Crystal record: Cu3In2NiSn2 (Pmm2)

This crystal was derived from Ag3In2NiSn2 (Pmm2; itself made from Ag3Sn by substitution) by replacing Ag by Cu.

How was it computed?
VASP relaxed the cell in PBEsol, with PBE PAW potentials (Ni, Cu, In_d, Sn_d), a 500 eV cutoff, Gaussian smearing of 0.1 eV. A copy was also relaxed with the machine-learned potential SevenNet-0.

Computing times, on virtual CPUs of a shared server
Method | k-points | One run
PBEsol (VASP) | 9×7×6 | 4.1 min on 2 CPUs
SevenNet-0 | n/a | under 1 s on 1 CPU
One run is the wall time to compute the 8-atom cell from scratch, at fixed geometry with those k-points, plus any analysis of its bands, orbitals and charges, which differs between methods.

A machine-learned potential finds that this structure, once disturbed, distorts and gains at least 16 meV per atom. The density of states is a broadened average over interpolated bands, and can be 20% or more from the value at the Fermi level itself. The properties listed below are for a state with no moment on Ni.

Where are the atoms?
The crystal is orthorhombic (Pmm2). Its primitive cell in extended XYZ format, in Å:
8
Lattice="3.9441 0 0 0 5.5896 0 0 0 6.3488" pbc="T T T"
Ni 0 2.795 1.592
Cu 1.972 0 4.391
Cu 1.972 1.331 1.14
Cu 1.972 4.258 1.14
In 0 1.407 5.642
In 0 4.182 5.642
Sn 0 0 2.411
Sn 1.972 2.795 3.436

What is known of its stability?
At 0 K, SevenNet-0 finds almost no stiffness against one strain. In PBEsol it is unstable against its elements.

What does the calculation predict?
Property | Method and value
Formation energy (eV/atom) | PBEsol gives 0.054, SevenNet-0 gives 0.028
Volume per atom (Å³) | PBEsol gives 17.50, SevenNet-0 gives 18.30
Density of states at E_F (states/eV per atom) | PBEsol gives 0.34

It has no band gap in PBEsol.